Crystal record: In3BiSb2S6 (Cm)

This crystal was derived from InBiS2 (R3m) by replacing 66.7% of the Bi by Sb in an ordered pattern.

r2SCAN+rVV10: meta-GGA DFT (our DFT code), gave the structure
G0W0@HSE06: many-body GW (VASP), at the r2SCAN+rVV10 geometry

Computing times, on virtual CPUs of a shared Intel Xeon server
Method | k-points | One run
r2SCAN+rVV10 (our DFT code) | 5×5×4 | 2.1 min on 2 CPUs
HSE06 (our DFT code) | 3×3×2 | 2.3 min on 1 CPU
RS-DDH (VASP) | 3×3×2 | not given
G0W0@HSE06 (VASP) | 2×2×2 | not given
evGW0@r2SCAN (VASP) | 2×2×2 | not given
One run is the wall time to compute the 12-atom cell from scratch, at fixed geometry with those k-points, plus any analysis of its bands, orbitals and charges, which differs between methods. One run of RS-DDH (VASP) leaves out the run for its permittivity.

The G0W0@HSE06 k-mesh misses a band edge, which was reached by a step of 0.08 eV along the r2SCAN+rVV10 bands. Spin-orbit coupling is left out of the properties listed below, though the crystal holds Bi and Sb. The formation energy's elemental references include the S8 molecule.

Property | Method and value
Band gap (eV) | r2SCAN+rVV10 gives 0.73, G0W0@HSE06 gives 0.89
Formation energy (eV/atom) | r2SCAN+rVV10 gives −0.388
Volume per atom (Å³) | r2SCAN+rVV10 gives 26.09

The self-consistent evGW0@r2SCAN in the program VASP gives a band gap of 0.85 eV. VdW-DF2 in the program VASP disagrees on the volume per atom, giving 30.10 Å³. Local-orbital LDA in the program CP2K disagrees on the band gap, giving 0.31 eV.

At 0 K, r2SCAN+rVV10 finds a vibration that is very soft or unstable. Its r2SCAN+rVV10 energy of mixing from InBiS2 and InSbS2 in the R3m structure is −3 meV/atom.

The crystal is monoclinic (Cm). Its primitive cell in POSCAR format:
In3BiSb2S6
1.0
0.0021 -6.8329 0.0006
-5.9206 3.4183 -0.0011
1.9724 -1.1388 -7.7411
S In Sb Bi
6 3 2 1
Direct
0.0214 0.3929 0.1888
0.312 0.0382 0.1888
0.6667 0.7565 0.1883
0.3462 0.2564 0.7675
0.6667 0.9334 0.7736
0.9872 0.5769 0.7675
0.3258 0.8384 0.5413
0.6667 0.5237 0.5438
0.0075 0.1792 0.5413
0.9992 0.0023 0.003
0.3342 0.6698 0.003
0.6667 0.3332 0.9961